Crystal record: Sc5GeSe5 (C2/m)

The starting structure is a calculated one from the Alexandria database (agm006055811).

The DFT code relaxed the cell in r2SCAN, with the DFT code's soft PAW datasets, plane waves to 500 eV, Gaussian smearing of 0.1 eV. A copy was also relaxed with PBEsol and the machine-learned potential PET-OMAD-S.

Computing times, on virtual CPUs of a shared AMD EPYC server
Method | k-points | One run
r2SCAN | 7×7×5 | 2.7 min on 1 CPU
PBEsol | 7×7×5 | 81 s on 1 CPU
r2SCAN+SOC | 7×7×5 | 1.8 min on 12 CPUs
HSE06 | 7×7×5 | 2 min on 12 CPUs
HSE12s | 7×7×5 | 79 s on 12 CPUs
PET-OMAD-S | n/a | under 1 s on 1 CPU
One run is the wall time to compute the 11-atom cell from scratch, at fixed geometry with those k-points, plus any analysis of its bands, orbitals and charges, which differs between methods.

The density of states is a broadened average over interpolated bands, and can be 20% or more from the value at the Fermi level itself.

The crystal is monoclinic (C2/m). Its primitive cell in fractional coordinates:
a, b, c = 6.687, 6.687, 7.694 Å; α, β, γ = 106.76°, 106.76°, 48.13°
Sc 0 0 0
Sc 0.3384 0.3384 0.6697
Sc 0.6616 0.6616 0.3303
Sc 0.3406 0.3406 0.1706
Sc 0.6594 0.6594 0.8294
Ge 0.5 0.5 0
Se 0.5 0.5 0.5
Se 0.1699 0.1699 0.334
Se 0.8301 0.8301 0.666
Se 0.1697 0.1697 0.8365
Se 0.8303 0.8303 0.1635

Property | Method and value
Formation energy (eV/atom) | r2SCAN gives −1.806, PBEsol gives −1.614, PET-OMAD-S gives −1.610
Volume per atom (Å³) | r2SCAN gives 22.10, PBEsol gives 21.23, PET-OMAD-S gives 21.35
Bulk modulus (GPa) | r2SCAN gives 73, PBEsol gives 73, PET-OMAD-S gives 66
Density of states within 0.4 eV of E_F (states/eV per atom) | r2SCAN gives 0.24, PBEsol gives 0.23
Shear modulus (GPa) | r2SCAN gives 50, PBEsol gives 49, PET-OMAD-S gives 42
Debye temperature from elasticity (K) | r2SCAN gives 383, PBEsol gives 377, PET-OMAD-S gives 350

It has no band gap in r2SCAN, and the states at the Fermi level are mainly Sc d. It has none in HSE06 or HSE12s either.

At 0 K, PBEsol finds no imaginary vibration at the zone centre.